Relaxed structures: TaNbN2

In TaNbN2, every Nb atom was replaced by V or Mo. Each began in the structure of TaNbN2, and the atoms and the lattice relaxed within its symmetry.

TaNbN2 (Pmm2), relaxed in PBE+rVV10L (VASP):
{"group": "Pmm2", "cell": {"a": 2.895, "b": 2.959, "c": 5.123}, "sites": [["N", "1a", 0, 0, 0.3271], ["N", "1b", 0, 0.5, 0.8394], ["Nb", "1c", 0.5, 0, 0.6678], ["Ta", "1d", 0.5, 0.5, 0.1657]]}

TaVN2 (Pmm2), relaxed in PBE+rVV10L (VASP):
{"group": "Pmm2", "cell": {"a": 2.788, "b": 2.866, "c": 4.916}, "sites": [["N", "1a", 0, 0, 0.3413], ["N", "1b", 0, 0.5, 0.8258], ["Ta", "1d", 0.5, 0.5, 0.1644], ["V", "1c", 0.5, 0, 0.6686]]}

TaVN2 (Pmm2), relaxed in r2SCAN+SOC (our DFT code):
{"group": "Pmm2", "cell": {"a": 2.776, "b": 2.856, "c": 4.899}, "sites": [["N", "1a", 0, 0, 0.3401], ["N", "1b", 0, 0.5, 0.8266], ["Ta", "1d", 0.5, 0.5, 0.1643], ["V", "1c", 0.5, 0, 0.669]]}

TaVN2 (Pmm2), relaxed in PBE (CP2K):
{"group": "Pmm2", "cell": {"a": 2.786, "b": 2.868, "c": 4.918}, "sites": [["N", "1a", 0, 0, 0.3383], ["N", "1b", 0, 0.5, 0.8282], ["Ta", "1d", 0.5, 0.5, 0.1643], ["V", "1c", 0.5, 0, 0.6691]]}

TaMoN2 (Pmm2), relaxed in PBE+rVV10L (VASP):
{"group": "Pmm2", "cell": {"a": 2.869, "b": 2.909, "c": 5.032}, "sites": [["Mo", "1c", 0.5, 0, 0.6709], ["N", "1a", 0, 0, 0.3297], ["N", "1b", 0, 0.5, 0.8344], ["Ta", "1d", 0.5, 0.5, 0.165]]}

TaMoN2 (Pmm2), relaxed in r2SCAN+SOC (our DFT code):
{"group": "Pmm2", "cell": {"a": 2.862, "b": 2.903, "c": 5.021}, "sites": [["Mo", "1c", 0.5, 0, 0.6714], ["N", "1a", 0, 0, 0.3282], ["N", "1b", 0, 0.5, 0.8356], ["Ta", "1d", 0.5, 0.5, 0.1649]]}

TaVN2 (Pmm2), held on the lattice of TaNbN2, relaxed in r2SCAN (our DFT code):
{"group": "Pmm2", "cell": {"a": 2.88, "b": 2.945, "c": 5.101}, "sites": [["N", "1a", 0, 0, 0.3335], ["N", "1b", 0, 0.5, 0.8323], ["Ta", "1d", 0.5, 0.5, 0.1631], ["V", "1c", 0.5, 0, 0.6712]]}

TaVN2 (Pmm2), held on the lattice of TaNbN2, relaxed in PBEsol (our DFT code):
{"group": "Pmm2", "cell": {"a": 2.864, "b": 2.931, "c": 5.074}, "sites": [["N", "1a", 0, 0, 0.3362], ["N", "1b", 0, 0.5, 0.8302], ["Ta", "1d", 0.5, 0.5, 0.1638], ["V", "1c", 0.5, 0, 0.6698]]}

TaVN2 (Pmm2), held on the lattice of TaNbN2, relaxed in PBE+rVV10L (VASP):
{"group": "Pmm2", "cell": {"a": 2.895, "b": 2.959, "c": 5.123}, "sites": [["N", "1a", 0, 0, 0.3347], ["N", "1b", 0, 0.5, 0.8315], ["Ta", "1d", 0.5, 0.5, 0.1635], ["V", "1c", 0.5, 0, 0.6704]]}

TaVN2 (Pmm2), held on the lattice of TaNbN2, relaxed in r2SCAN+SOC (our DFT code):
{"group": "Pmm2", "cell": {"a": 2.879, "b": 2.945, "c": 5.101}, "sites": [["N", "1a", 0, 0, 0.3334], ["N", "1b", 0, 0.5, 0.8323], ["Ta", "1d", 0.5, 0.5, 0.1632], ["V", "1c", 0.5, 0, 0.6711]]}

TaVN2 (Pmm2), held on the lattice of TaNbN2, relaxed in PBE (CP2K):
{"group": "Pmm2", "cell": {"a": 2.889, "b": 2.957, "c": 5.121}, "sites": [["N", "1a", 0, 0, 0.3319], ["N", "1b", 0, 0.5, 0.8337], ["Ta", "1d", 0.5, 0.5, 0.1632], ["V", "1c", 0.5, 0, 0.6712]]}
